Crystal record: YPdP (P63/mmc)

YPdP was derived from LaPdP (P63/mmc) by replacing La by Y.

Method
Structure relaxed by PBEsol in our DFT code. Relaxed separately: the hybrid HSE06 (our DFT code), the machine-learned potential PET-OMat-S and r2SCAN (our DFT code).

Computing times, on virtual CPUs of a shared AMD EPYC server
Method | k-points | One run
PBEsol (our DFT code) | 10×10×5 | 16 s on 1 CPU
r2SCAN (our DFT code) | 10×10×5 | 14 s on 1 CPU
MN12-SX (VASP) | 8×8×4 | not given
HSE06 (our DFT code) | 8×8×4 | 49 s on 6 CPUs
HSE06 (VASP) | 8×8×4 | not given
PET-OMat-S | n/a | under 1 s on 1 CPU
One run is the wall time to compute the 6-atom cell from scratch, at fixed geometry with those k-points, plus any analysis of its bands, orbitals and charges, which differs between methods. MN12-SX (VASP) takes its exact exchange from every second k-point along each axis. HSE06 (VASP) takes its exact exchange from every second k-point along each axis.

The formation energy's elemental references include orthorhombic P. HSE06 tends to make a metal's bands too wide and its moments too large, so a GGA is often nearer to measurement. The density of states is a broadened average over interpolated bands, and can be 20% or more from the value at the Fermi level itself.

Structure
The crystal is hexagonal (P63/mmc). Its primitive cell in POSCAR format:
YPdP
1.0
4.1093 0 0
-2.0546 3.5587 0
0 0 7.495
P Pd Y
2 2 2
Direct
0.3333 0.6667 0.75
0.6667 0.3333 0.25
0.3333 0.6667 0.25
0.6667 0.3333 0.75
0 0 0
0 0 0.5

Stability
At 0 K, PBEsol finds no imaginary vibration at the zone centre, though local-orbital WC in the program SIESTA finds it unstable, with imaginary vibration at the zone centre (down to 27i cm⁻¹).

Properties
Property | PBEsol | HSE06 | PET-OMat-S | r2SCAN
Formation energy (eV/atom) | −1.327 | −1.490 | −1.276 | −1.397
Volume per atom (Å³) | 18.27 | 18.64 | 18.98 | 18.79
Bulk modulus (GPa) | 126 | 122 | 113 | 123
Density of states at E_F (states/eV per atom) | 0.37 | 0.27 | n/a | 0.33
Shear modulus (GPa) | 51 | 51 | 46 | 51
Debye temperature from elasticity (K) | 346 | 347 | 330 | 346
Highest phonon at Γ (cm⁻¹) | 325 | 307 | 303 | 313

It has no band gap in PBEsol. It has none in MN12-SX or HSE06 either. With 13×13×6 k-points in place of 10×10×5, PBEsol gives a density of states at E_F of 0.40 states/eV per atom.